Computed properties of Hg4Se3Te (Pmm2)

The starting structure is that of Cd4Se3Te (Pmm2), with Cd replaced by Hg.

The geometry is from PBEsol (VASP, 450 eV cutoff) under symmetry constraints. Values from the machine-learned potential PET-MAD-S 1.6 and r2SCAN (VASP) follow a separate relaxation.

Computing times, on virtual CPUs of a shared Intel Xeon server
Method | k-points | One run
PBEsol (VASP) | 6×3×4 | 94 s on 1 CPU
r2SCAN (VASP) | 6×3×4 | 3.6 min on 2 CPUs
PET-MAD-S 1.6 | n/a | under 1 s on 1 CPU
One run is the wall time to compute the 8-atom cell from scratch, at fixed geometry with those k-points, plus any analysis of its bands, orbitals and charges, which differs between methods.

{"space_group": "Pmm2 (No. 25)", "abc_angstrom": [4.413, 8.836, 6.225], "angles": [90, 90, 90], "sites": [["Se", "2h", 0.5, 0.2423, 0.2505], ["Se", "1a", 0, 0, 0.7515], ["Te", "1b", 0, 0.5, 0.7488], ["Hg", "2g", 0, 0.2417, 0.0075], ["Hg", "1c", 0.5, 0, 0.5107], ["Hg", "1d", 0.5, 0.5, 0.473]]}

At 0 K, PBEsol finds no imaginary vibration at the zone centre.

Property | Method and value
Formation energy (eV/atom) | PBEsol gives −0.179, PET-MAD-S 1.6 gives −0.241
Volume per atom (Å³) | PBEsol gives 30.35, PET-MAD-S 1.6 gives 31.17, r2SCAN gives 31.08
Bulk modulus (GPa) | PBEsol gives 49, PET-MAD-S 1.6 gives 43, r2SCAN gives 47
Shear modulus (GPa) | PBEsol gives 14, PET-MAD-S 1.6 gives 12, r2SCAN gives 13
Debye temperature from elasticity (K) | PBEsol gives 143, PET-MAD-S 1.6 gives 133, r2SCAN gives 140
Highest TO phonon at Γ (cm⁻¹) | PBEsol gives 168, PET-MAD-S 1.6 gives 165, r2SCAN gives 166

It has no band gap in PBEsol. The force field Stillinger-Weber disagrees on the highest TO phonon at Γ, giving 213 cm⁻¹.